Pb2HgF6 (I4/mmm)

The starting structure is that of Ba2ZnF6 (I4/mmm), with Zn replaced by Hg and Ba replaced by Pb.

PBEsol: plane-wave DFT (our DFT code), gave the structure
SevenNet-0: machine-learned potential, relaxed for itself
r2SCAN: meta-GGA DFT (our DFT code), relaxed for itself
RPBE: plane-wave DFT (GPAW), at the PBEsol geometry

Computing times, on virtual CPUs of a shared Intel Xeon (Granite Rapids) server
Method | k-points | One run
PBEsol (our DFT code) | 9×9×9 | 85 s on 1 CPU
RPBE (GPAW) | 9×9×9 | not given
r2SCAN (our DFT code) | 9×9×9 | 1.8 min on 1 CPU
SevenNet-0 | n/a | under 1 s on 1 CPU
One run is the wall time to compute the 9-atom cell from scratch, at fixed geometry with those k-points, plus any analysis of its bands, orbitals and charges, which differs between methods.

A machine-learned potential finds that this structure, once disturbed, distorts and gains at least 66 meV per atom. Spin-orbit coupling is left out of the properties listed below, though the crystal holds Hg and Pb.

The crystal is tetragonal (I4/mmm). Its primitive cell in POSCAR format:
Pb2HgF6
1.0
-2.2625 2.2625 7.0343
2.2625 -2.2625 7.0343
2.2625 2.2625 -7.0343
F Hg Pb
6 1 2
Direct
0.6609 0.6609 0
0.3391 0.3391 0
0.5 0 0.5
0.25 0.75 0.5
0.75 0.25 0.5
0 0.5 0.5
0.5 0.5 0
0.8241 0.8241 0
0.1759 0.1759 0

At 0 K, PBEsol finds a vibration that is very soft or unstable.

Property | Method and value
Band gap (eV) | PBEsol gives 1.04, r2SCAN gives 1.68, RPBE gives 1.41
Formation energy (eV/atom) | PBEsol gives −1.925, SevenNet-0 gives −1.936, r2SCAN gives −2.154
Volume per atom (Å³) | PBEsol gives 16.00, SevenNet-0 gives 16.77, r2SCAN gives 16.07

In PBEsol the gap is indirect; the valence edge is mainly F p and Hg d. In GPAW, PBEsol gives a band gap of 1.14 eV.